Computed properties of La2FeVS6 (Fm-3m)

La2FeVS6 was modelled from La2NiTiS6 (Fm-3m; itself made from La2CoTiO6 by substitution) by replacing Ni by Fe, then replacing Ti by V.

The geometry is from PBEsol (420 eV cutoff) under symmetry constraints. Values from the machine-learned potential MACE-MPA-0 follow a separate relaxation.

Computing times, on virtual CPUs of a shared Intel Xeon (Granite Rapids) server
Method | k-points | One run
PBEsol | 6×6×6 | 2.4 min on 1 CPU
MACE-MPA-0 | n/a | under 1 s on 1 CPU
One run is the wall time to compute the 10-atom cell from scratch, at fixed geometry with those k-points, plus any analysis of its bands, orbitals and charges, which differs between methods.

A machine-learned potential finds that this structure, once disturbed, distorts and gains at least 187 meV per atom. The density of states is a broadened average over interpolated bands, and can be 20% or more from the value at the Fermi level itself. The formation energy's elemental references include the S8 molecule. Bulk La2FeVS6 was computed with parallel spins. At its relaxed geometry under PBEsol, the lower of two antiparallel starts ends within 15 meV per magnetic atom, so the true order is left open.

The crystal is cubic (Fm-3m). Its primitive cell in POSCAR format:
La2FeVS6
1.0
0 4.5395 4.5395
4.5395 0 4.5395
4.5395 4.5395 0
S V Fe La
6 1 1 2
Direct
0.2532 0.7468 0.2532
0.2532 0.7468 0.7468
0.7468 0.2532 0.7468
0.7468 0.2532 0.2532
0.7468 0.7468 0.2532
0.2532 0.2532 0.7468
0 0 0
0.5 0.5 0.5
0.75 0.75 0.75
0.25 0.25 0.25

Property | Method and value
Formation energy (eV/atom) | PBEsol gives −1.272, MACE-MPA-0 gives −1.139
Spin moment per atom (μB) | PBEsol gives 0.36
Volume per atom (Å³) | PBEsol gives 18.71, MACE-MPA-0 gives 20.36
Density of states at E_F (states/eV per atom) | PBEsol gives 0.88

It has no band gap in PBEsol, and the states at the Fermi level are mainly V d and Fe d.

At 0 K, MACE-MPA-0 finds it unstable, with imaginary vibration at the zone centre (down to 166i cm⁻¹).